Relaxed structures: Cu2FeSiS4

In Cu2FeSiS4, one Si atom in 4 was replaced by Ga or In. All runs used one cell of 32 atoms, in which the atoms and the lattice relaxed.

Cu2FeSiS4 (Pmn21), spin-polarized, relaxed in r2SCAN:
{"group": "Pmn2_1", "cell": {"a": 7.389, "b": 6.341, "c": 6.107}, "sites": [["Cu", "4b", 0.2484, 0.1738, 0.0009], ["Fe", "2a", 0, 0.3441, 0.489], ["S", "2a", 0, 0.3521, 0.8726], ["S", "2a", 0, 0.6787, 0.343], ["S", "4b", 0.2373, 0.832, 0.8735], ["Si", "2a", 0, 0.6707, 0.9905]]}

Cu2FeSiS4 (Pmn21), spin-polarized, relaxed in PBEsol:
{"group": "Pmn2_1", "cell": {"a": 7.276, "b": 6.282, "c": 6.041}, "sites": [["Cu", "4b", 0.2469, 0.1759, 0.0018], ["Fe", "2a", 0, 0.3437, 0.4876], ["S", "2a", 0, 0.3509, 0.8651], ["S", "2a", 0, 0.6753, 0.3489], ["S", "4b", 0.2431, 0.835, 0.8741], ["Si", "2a", 0, 0.6717, 0.9905]]}

Cu2FeSiS4 (Pmn21), spin-polarized, relaxed in r2SCAN+rVV10:
{"group": "Pmn2_1", "cell": {"a": 7.36, "b": 6.312, "c": 6.087}, "sites": [["Cu", "4b", 0.2482, 0.1743, 0.0015], ["Fe", "2a", 0, 0.3437, 0.4886], ["S", "2a", 0, 0.3515, 0.8718], ["S", "2a", 0, 0.6792, 0.3435], ["S", "4b", 0.2377, 0.8328, 0.8733], ["Si", "2a", 0, 0.6708, 0.9905]]}

Ga substituting for Si in Cu2FeSiS4 (Pmn21), 1 in 4, spin-polarized, relaxed in r2SCAN:
32
Lattice="0 6.3786 6.1213 0 -6.3715 6.114 7.4015 0.0035 6.1176" pbc="T T T"
Fe 0 -2.214 3.085
Cu 1.883 1.089 3.071
S 1.936 -1.09 3.838
S 0 2.057 3.999
Cu 1.836 -1.08 6.125
Cu 5.521 -1.111 6.12
Ga 0 -4.267 6.174
Si 0 2.12 6.156
Fe 3.704 2.182 6.204
S 1.856 -5.354 6.923
S 0 -2.134 6.943
S 5.546 1.021 6.926
S 1.756 1.097 6.871
S 0 4.154 6.859
S 3.677 -2.07 7.082
Fe 0 -2.167 9.24
Si 3.699 -2.099 9.242
Cu 1.875 1.119 9.153
Cu 5.519 1.092 9.188
Si 3.702 4.276 9.246
S 3.703 -4.118 9.978
S 1.957 -1.053 9.954
S 5.465 -1.086 9.956
S 0 2.055 10.015
S 3.699 2.257 9.982
S 5.444 5.322 9.958
Cu 1.88 -1.107 12.237
Cu 5.565 -1.076 12.242
Fe 3.698 2.186 12.322
S 5.645 1.101 12.989
S 3.724 -2.067 13.199
Cu 5.527 1.122 15.271

Ga substituting for Si in Cu2FeSiS4 (Pmn21), 1 in 4, spin-polarized, relaxed in PBEsol:
32
Lattice="0 6.3164 6.062 0 -6.3059 6.0511 7.2977 0.0052 6.0566" pbc="T T T"
Fe 0 -2.177 3.048
Cu 1.862 1.086 3.038
S 1.871 -1.063 3.801
S 0 2.058 3.923
Ga 0 -4.229 6.108
Cu 1.802 -1.076 6.059
Cu 5.447 -1.112 6.055
Si 0 2.098 6.095
Fe 3.645 2.168 6.144
S 1.863 -5.312 6.849
S 1.767 1.071 6.801
S 0 4.13 6.823
S 0 -2.106 6.916
S 5.435 0.999 6.855
S 3.621 -2.064 6.981
Cu 1.857 1.117 9.055
Cu 5.436 1.092 9.095
Fe 0 -2.137 9.164
Si 3.647 -2.075 9.152
Si 3.651 4.236 9.158
S 3.652 -4.093 9.913
S 5.427 -1.058 9.857
S 1.891 -1.023 9.857
S 0 2.062 9.885
S 3.646 2.218 9.918
S 5.407 5.288 9.862
Cu 1.85 -1.107 12.111
Cu 5.496 -1.071 12.115
Fe 3.652 2.173 12.201
S 5.53 1.076 12.858
S 3.677 -2.059 13.038
Cu 5.441 1.122 15.111

In substituting for Si in Cu2FeSiS4 (Pmn21), 1 in 4, spin-polarized, relaxed in r2SCAN:
32
Lattice="0 6.4142 6.1542 0 -6.4072 6.1468 7.4461 0.0035 6.1505" pbc="T T T"
Fe 0 -2.215 3.048
Cu 1.91 1.076 3.131
S 1.942 -1.12 3.865
S 0 2.076 4.007
In 0 -4.283 6.217
Cu 5.513 -1.155 6.153
Cu 1.869 -1.055 6.156
Si 0 2.146 6.168
Fe 3.7 2.199 6.233
S 0 4.193 6.849
S 1.761 1.129 6.884
S 2.002 -5.456 7.015
S 0 -1.987 7.045
S 5.444 0.955 7.018
S 3.672 -2.102 7.134
Cu 1.915 1.112 9.169
Fe 0 -2.145 9.333
Si 3.724 -2.117 9.3
Cu 5.536 1.08 9.282
Si 3.722 4.294 9.304
S 0 2.06 9.919
S 3.735 -4.138 10.041
S 1.994 -1.052 10.018
S 5.504 -1.117 10.015
S 3.711 2.272 10.044
S 5.452 5.359 10.021
Cu 1.933 -1.152 12.303
Cu 5.577 -1.052 12.306
Fe 3.746 2.202 12.383
S 5.685 1.132 13.034
S 3.774 -2.098 13.285
Cu 5.531 1.115 15.32

In substituting for Si in Cu2FeSiS4 (Pmn21), 1 in 4, spin-polarized, relaxed in PBEsol:
32
Lattice="0 6.3485 6.0961 0 -6.3357 6.0828 7.3393 0.0064 6.0894" pbc="T T T"
Fe 0 -2.17 3.011
Cu 1.883 1.072 3.098
S 1.876 -1.091 3.829
S 0 2.077 3.932
In 0 -4.243 6.142
Cu 5.439 -1.154 6.089
Cu 1.833 -1.05 6.091
Si 0 2.123 6.109
Fe 3.645 2.184 6.172
S 1.771 1.102 6.815
S 0 4.169 6.816
S 2.004 -5.407 6.941
S 5.336 0.935 6.948
S 3.613 -2.091 7.034
S 0 -1.961 7.016
Cu 1.897 1.109 9.074
Si 3.669 -2.09 9.209
Cu 5.456 1.079 9.188
Si 3.67 4.252 9.216
Fe 0 -2.113 9.254
S 0 2.073 9.785
S 5.463 -1.085 9.918
S 1.923 -1.02 9.922
S 5.416 5.323 9.929
S 3.681 -4.111 9.971
S 3.658 2.231 9.978
Cu 1.9 -1.148 12.179
Cu 5.506 -1.044 12.18
Fe 3.694 2.191 12.262
S 5.568 1.108 12.905
S 3.726 -2.084 13.124
Cu 5.443 1.116 15.163

In substituting for Si in Cu2FeSiS4 (Pmn21), 1 in 4, spin-polarized, relaxed in r2SCAN+rVV10:
32
Lattice="0 6.3823 6.1359 0 -6.3744 6.1276 7.4153 0.004 6.1318" pbc="T T T"
Fe 0 -2.201 3.039
Cu 1.899 1.072 3.122
S 1.929 -1.111 3.855
S 0 2.064 3.993
Cu 5.491 -1.153 6.131
Cu 1.862 -1.049 6.132
In 0 -4.26 6.197
Si 0 2.135 6.151
Fe 3.687 2.188 6.212
S 0 4.179 6.833
S 1.759 1.12 6.865
S 1.995 -5.432 6.996
S 0 -1.971 7.028
S 5.421 0.946 7
S 3.655 -2.088 7.109
Cu 1.911 1.107 9.139
Fe 0 -2.131 9.307
Si 3.708 -2.105 9.271
Cu 5.517 1.076 9.254
Si 3.707 4.273 9.275
S 0 2.047 9.886
S 3.718 -4.123 10.012
S 5.486 -1.107 9.987
S 1.981 -1.041 9.99
S 3.697 2.256 10.016
S 5.434 5.337 9.994
Cu 1.924 -1.149 12.262
Cu 5.553 -1.045 12.264
Fe 3.729 2.192 12.344
S 5.657 1.124 12.997
S 3.76 -2.084 13.241
Cu 5.504 1.11 15.27
